Relaxed structures: Zn6S5Se

One point defect at a time was put into Zn6S5Se: S vacancy (site 5 of 5); Zn vacancy (site 2 of 6). The perfect cell has 24 atoms. Its lattice was held, and the atoms relaxed.

Zn6S5Se (Pm), relaxed in r2SCAN:
{"group": "Pm", "cell": {"a": 6.656, "b": 3.843, "c": 9.414, "beta": 90.02}, "sites": [["S", "1a", 0.0005, 0, 0.2498], ["S", "1a", 0.331, 0, 0.9123], ["S", "1a", 0.6684, 0, 0.588], ["S", "1b", 0.1648, 0.5, 0.5837], ["S", "1b", 0.8357, 0.5, 0.9171], ["Se", "1b", 0.4994, 0.5, 0.2489], ["Zn", "1a", 0.0002, 0, 0.0004], ["Zn", "1a", 0.332, 0, 0.6639], ["Zn", "1a", 0.6764, 0, 0.3405], ["Zn", "1b", 0.1571, 0.5, 0.3361], ["Zn", "1b", 0.4999, 0.5, 0.99], ["Zn", "1b", 0.8347, 0.5, 0.6693]]}

Zn6S5Se (Pm), relaxed in PBEsol:
{"group": "Pm", "cell": {"a": 6.616, "b": 3.82, "c": 9.358, "beta": 90.02}, "sites": [["S", "1a", 0.1648, 0, 0.5837], ["S", "1a", 0.8358, 0, 0.9172], ["S", "1b", 0.0006, 0.5, 0.2497], ["S", "1b", 0.3309, 0.5, 0.9122], ["S", "1b", 0.6684, 0.5, 0.5882], ["Se", "1a", 0.4993, 0, 0.2487], ["Zn", "1a", 0.1568, 0, 0.3363], ["Zn", "1a", 0.4999, 0, 0.9897], ["Zn", "1a", 0.8347, 0, 0.6694], ["Zn", "1b", 0.0002, 0.5, 0.0004], ["Zn", "1b", 0.332, 0.5, 0.6638], ["Zn", "1b", 0.6767, 0.5, 0.3407]]}

A neutral S vacancy (site 5 of 5) in Zn6S5Se (Pm), 24-atom cell, relaxed in r2SCAN:
23
Lattice="-6.6559 -3.8434 -0.0013 6.6559 -3.8434 0.0013 0.0018 3.8434 9.4143" pbc="T T T"
Zn -0.119 -3.843 0.013
Zn -6.071 -3.843 0.224
Se 3.369 -1.967 2.185
Se -3.287 -1.876 2.183
S -0.006 -3.843 2.365
S 0.02 0 2.445
Zn -1.092 -5.722 3.226
Zn -4.39 -3.843 3.157
Zn 2.186 -3.843 3.172
Zn -1.092 -1.965 3.226
S 2.173 -3.843 5.502
S 2.156 0 5.513
S -1.224 -2.004 5.58
S 5.431 -1.84 5.581
Zn 1.013 -1.934 6.237
Zn 1.013 1.934 6.237
Zn -2.227 0 6.267
Zn 4.236 0 6.75
S 1.098 -1.873 8.606
S -2.292 0 8.592
S 1.098 1.873 8.606
Zn 3.443 -1.55 9.067
Zn 3.443 1.55 9.067

A neutral S vacancy (site 5 of 5) in Zn6S5Se (Pm), 24-atom cell, relaxed in PBEsol:
23
Lattice="-6.6156 -3.8201 -0.0012 6.6156 -3.8201 0.0012 0.0016 3.8201 9.3578" pbc="T T T"
Zn -0.118 -3.82 0.013
Zn -6.038 -3.82 0.224
Se 3.349 -1.957 2.162
Se -3.266 -1.863 2.161
S -0.006 -3.82 2.352
S 0.015 0 2.438
Zn -4.365 -3.82 3.13
Zn -1.087 -5.686 3.211
Zn 2.173 -3.82 3.156
Zn -1.087 -1.954 3.211
S 2.162 -3.82 5.472
S 2.145 0 5.477
S -1.221 -1.996 5.552
S 5.394 -1.824 5.553
Zn 1.007 -1.922 6.201
Zn -2.213 0 6.234
Zn 1.007 1.922 6.201
Zn 4.209 0 6.708
S -2.283 0 8.547
S 1.096 -1.857 8.554
S 1.096 1.857 8.554
Zn 3.428 -1.533 9.003
Zn 3.428 1.533 9.003

A neutral Zn vacancy (site 2 of 6) in Zn6S5Se (Pm), 24-atom cell, relaxed in r2SCAN:
23
Lattice="-6.6559 -3.8434 -0.0013 6.6559 -3.8434 0.0013 0.0018 3.8434 9.4143" pbc="T T T"
Zn 0.006 -3.857 0.042
Zn 0.006 0.014 0.042
S -0.015 -3.841 2.351
Se -3.199 -1.922 2.396
Se 3.333 -1.922 2.356
S -0.015 -0.003 2.351
Zn -0.995 -5.765 3.139
Zn 2.116 -3.88 3.188
Zn 2.116 0.037 3.188
S 2.202 -3.841 5.528
S -1.123 -1.922 5.471
S 5.541 -1.922 5.492
S 2.202 -0.002 5.528
Zn -2.194 -3.805 6.229
Zn -2.194 -0.038 6.229
Zn 1.036 -1.922 6.259
Zn 1.085 1.922 6.291
S 1.114 -1.922 8.622
S -2.199 0.002 8.597
S 4.457 -0.002 8.599
S 1.09 1.922 8.634
Zn -3.329 -1.922 9.318
Zn 3.339 -1.922 9.371

A neutral Zn vacancy (site 2 of 6) in Zn6S5Se (Pm), 24-atom cell, relaxed in PBEsol:
23
Lattice="-6.6156 -3.8201 -0.0012 6.6156 -3.8201 0.0012 0.0016 3.8201 9.3578" pbc="T T T"
Zn 0.005 -3.835 0.048
Zn 0.005 0.014 0.048
S -0.031 -3.793 2.347
Se 3.312 -1.91 2.345
S -0.031 -0.027 2.347
Se -3.134 -1.91 2.397
Zn -0.98 -5.73 3.114
Zn 2.1 -3.87 3.162
Zn 2.1 0.05 3.162
S -1.118 -1.91 5.406
S 2.187 -3.817 5.493
S 5.505 -1.91 5.456
S 2.187 -0.003 5.493
Zn -2.181 -3.779 6.19
Zn 1.023 -1.91 6.223
Zn -2.181 -0.042 6.19
Zn 1.077 1.91 6.252
S -2.185 0.002 8.544
S 4.431 -0.002 8.545
S 1.107 -1.91 8.575
S 1.08 1.91 8.583
Zn -3.31 -1.91 9.263
Zn 3.32 -1.91 9.325
